Relaxed structures: Ga2O3

Films of Ga2O3 with (001) faces were cut to different thicknesses. Each has the bulk's composition, and bare surfaces. The in-plane lattice was held at the bulk's, and all atoms relaxed.

The (001) surface of Ga2O3 (C2/m), 5.7 Å film, relaxed in PBE (Quantum ESPRESSO):
10
Lattice="3.0847 0 0 -1.5424 6.2253 0 0 0 17.9814" pbc="T T F"
O 0 1.66 6.663
O 0 5.083 7.01
Ga 1.542 6.187 7.321
Ga 0 3.187 7.652
O 1.542 3.288 8.73
O 0 0.159 9.251
Ga 1.542 0.26 10.33
Ga 1.542 3.485 10.66
O 0 4.589 10.972
O 1.542 1.786 11.319

The (001) surface of Ga2O3 (C2/m), 17.1 Å film, relaxed in PBE (Quantum ESPRESSO):
30
Lattice="3.0847 0 0 -1.5424 6.2253 0 0 0 29.4142" pbc="T T F"
O 0 1.58 6.597
O 0 5.108 7.192
Ga 0 0.011 7.541
Ga 0 3.153 7.498
O 1.542 3.082 8.565
O 0 0.389 9.46
Ga 1.542 3.539 10.353
O 0 4.504 10.559
Ga 1.542 0.219 10.66
O 1.542 2.057 11.485
O 0 0.014 12.193
Ga 0 1.862 12.956
O 0 3.829 13.236
Ga 1.542 4.859 13.492
O 1.542 1.549 14.12
O 1.542 5.345 15.294
Ga 1.542 2.035 15.922
O 0 3.065 16.178
Ga 0 5.031 16.458
O 1.542 0.654 17.221
O 1.542 4.836 17.929
Ga 0 0.449 18.754
O 0 2.389 18.856
Ga 1.542 3.354 19.061
O 1.542 0.279 19.954
O 1.542 3.812 20.849
Ga 1.542 0.657 21.873
Ga 0 3.74 21.916
O 0 1.785 22.222
O 0 5.314 22.818

The (001) surface of Ga2O3 (C2/m), 22.9 Å film, relaxed in PBE (Quantum ESPRESSO):
40
Lattice="3.0847 0 0 -1.5424 6.2253 0 0 0 35.1305" pbc="T T F"
O 0 1.573 6.597
O 0 5.102 7.192
Ga 0 0.003 7.542
Ga 0 3.148 7.497
O 1.542 3.077 8.563
O 0 0.382 9.462
Ga 1.542 3.536 10.349
O 0 4.498 10.559
Ga 1.542 0.212 10.663
O 1.542 2.055 11.481
O 0 0.01 12.194
Ga 0 1.863 12.946
O 0 3.83 13.243
Ga 1.542 4.863 13.507
O 1.542 1.543 14.107
O 1.542 5.333 15.313
Ga 1.542 2.046 15.898
O 0 3.047 16.18
Ga 0 4.994 16.488
O 1.542 0.677 17.206
O 1.542 4.828 17.925
Ga 0 0.51 18.643
O 0 2.457 18.951
Ga 1.542 3.458 19.232
O 1.542 0.171 19.817
O 1.542 3.962 21.023
Ga 1.542 0.641 21.624
O 0 1.674 21.888
Ga 0 3.641 22.184
O 0 5.494 22.937
O 1.542 3.449 23.65
Ga 1.542 5.292 24.467
O 0 1.006 24.572
Ga 1.542 1.968 24.782
O 0 5.122 25.669
O 1.542 2.428 26.568
Ga 0 2.357 27.634
Ga 0 5.501 27.588
O 0 0.403 27.939
O 0 3.931 28.533
